ScMg2Sb (P4/mmm)

ScMg2Sb was built from ScAg2Sb (P4/mmm) by replacing Ag by Mg.

The geometry is from PBEsol (our DFT code, 420 eV cutoff) under symmetry constraints. Values from the machine-learned potential PET-OMAD-S follow a separate relaxation.

Computing times, on virtual CPUs of a shared AMD EPYC server
Method | k-points | One run
PBEsol (our DFT code) | 9×9×8 | 22 s on 1 CPU
r2SCAN (our DFT code) | 9×9×8 | 21 s on 1 CPU
OFR2 (VASP) | 9×9×8 | not given
HSE06 (our DFT code) | 7×7×7 | 43 s on 2 CPUs
PET-OMAD-S | n/a | under 1 s on 1 CPU
One run is the wall time to compute the 4-atom cell from scratch, at fixed geometry with those k-points, plus any analysis of its bands, orbitals and charges, which differs between methods.

PBEsol: This metal's shear constants change too much with the k-mesh or smearing to give. The plasma energy is the unscreened one, from the bands' slopes on the Fermi surface, which was sampled on a fine grid of its own, and not on the k-mesh. It is not the plasmon's energy, which is shifted by transitions between bands. Among metals that have been measured, Drude fits to optical data mostly come within 10% of such values for simple and noble metals. They are up to about 40% lower for transition metals and their compounds, and lower still for strongly correlated ones. The mean over directions is a root mean square. The resistivity is only the part that phonons cause in a perfect, ordered crystal, by the Boltzmann equation with harmonic phonons and no thermal expansion. In tests, half of 74 compounds measured 1.1 to 2 times r2SCAN's value, or 1.2 to 2.1 times PBEsol's, in part from their defects. A quarter measured more, carbides often several times as much, and a few about a third less than was computed. The mean over directions is the inverse of the mean conductivity, and is near a polycrystal's value.

Method | Formation energy (eV/atom) | Volume per atom (Å³) | Resistivity from phonons at 300 K (mean over directions), in μΩ cm | Drude plasma energy (mean over directions), in eV
PBEsol | −0.409 | 21.30 | 19.8 | 5.37
PET-OMAD-S | −0.422 | 21.56 | n/a | n/a

It has no band gap in PBEsol. It has none in HSE06 either.

At 0 K, PBEsol finds no imaginary vibration in a supercell of 108 atoms, though PET-OMAD-S finds it unstable, with imaginary vibration in a supercell of 32 atoms (down to 46i cm⁻¹).

The crystal is tetragonal, P4/mmm (No. 123), with a = 4.318 Å, c = 4.568 Å. Its sites are Sc 1a (0, 0, 0); Mg 2e (0, 1/2, 1/2); Sb 1c (1/2, 1/2, 0).